Relaxed structures: Co2AlGe

One point defect at a time was put into Co2AlGe: Ge-on-Al antisite; Al-on-Co antisite; Al-on-Ge antisite. The perfect cell has 32 atoms. Its lattice was held, and the atoms relaxed.

A neutral Ge-on-Al antisite in Co2AlGe (Fm-3m), 32-atom cell, spin-polarized, relaxed in r2SCAN:
{"group": "Fm-3m", "cell": {"a": 11.373}, "sites": [["Al", "4b", 0, 0, 0.5], ["Al", "24d", 0, 0.25, 0.25], ["Co", "32f", 0.1232, 0.1232, 0.1232], ["Co", "32f", 0.1255, 0.1255, 0.3745], ["Ge", "4a", 0, 0, 0], ["Ge", "8c", 0.25, 0.25, 0.25], ["Ge", "24e", 0, 0, 0.254]]}

A neutral Ge-on-Al antisite in Co2AlGe (Fm-3m), 32-atom cell, spin-polarized, relaxed in PBEsol:
{"group": "Fm-3m", "cell": {"a": 11.343}, "sites": [["Al", "4b", 0, 0, 0.5], ["Al", "24d", 0, 0.25, 0.25], ["Co", "32f", 0.1234, 0.1234, 0.1234], ["Co", "32f", 0.1255, 0.1255, 0.3745], ["Ge", "4a", 0, 0, 0], ["Ge", "8c", 0.25, 0.25, 0.25], ["Ge", "24e", 0, 0, 0.2539]]}

A neutral Al-on-Co antisite in Co2AlGe (Fm-3m), 32-atom cell, spin-polarized, relaxed in r2SCAN:
{"group": "F-43m", "cell": {"a": 11.373}, "sites": [["Al", "4a", 0, 0, 0], ["Al", "16e", 0.1238, 0.1238, 0.6238], ["Al", "16e", 0.13, 0.13, 0.13], ["Co", "4b", 0, 0, 0.5], ["Co", "4c", 0.25, 0.25, 0.25], ["Co", "4d", 0.25, 0.25, 0.75], ["Co", "24f", 0, 0, 0.2448], ["Co", "24g", 0.0002, 0.25, 0.75], ["Ge", "16e", 0.1238, 0.1238, 0.3762], ["Ge", "16e", 0.1296, 0.1296, 0.8704]]}

A neutral Al-on-Co antisite in Co2AlGe (Fm-3m), 32-atom cell, spin-polarized, relaxed in PBEsol:
{"group": "F-43m", "cell": {"a": 11.343}, "sites": [["Al", "4a", 0, 0, 0], ["Al", "16e", 0.1237, 0.1237, 0.6238], ["Al", "16e", 0.1301, 0.1301, 0.1301], ["Co", "4b", 0, 0, 0.5], ["Co", "4c", 0.25, 0.25, 0.25], ["Co", "4d", 0.25, 0.25, 0.75], ["Co", "24f", 0, 0, 0.2448], ["Co", "24g", 0.0001, 0.25, 0.75], ["Ge", "16e", 0.1238, 0.1238, 0.3762], ["Ge", "16e", 0.1297, 0.1297, 0.8703]]}

A neutral Al-on-Ge antisite in Co2AlGe (Fm-3m), 32-atom cell, spin-polarized, relaxed in r2SCAN:
{"group": "Fm-3m", "cell": {"a": 11.373}, "sites": [["Al", "4b", 0, 0, 0.5], ["Al", "8c", 0.25, 0.25, 0.25], ["Al", "24e", 0, 0, 0.2525], ["Co", "32f", 0.1247, 0.1247, 0.1247], ["Co", "32f", 0.1262, 0.1262, 0.3738], ["Ge", "4a", 0, 0, 0], ["Ge", "24d", 0, 0.25, 0.25]]}

A neutral Al-on-Ge antisite in Co2AlGe (Fm-3m), 32-atom cell, spin-polarized, relaxed in PBEsol:
{"group": "Fm-3m", "cell": {"a": 11.343}, "sites": [["Al", "4b", 0, 0, 0.5], ["Al", "8c", 0.25, 0.25, 0.25], ["Al", "24e", 0, 0, 0.2525], ["Co", "32f", 0.1246, 0.1246, 0.1246], ["Co", "32f", 0.1264, 0.1264, 0.3736], ["Ge", "4a", 0, 0, 0], ["Ge", "24d", 0, 0.25, 0.25]]}
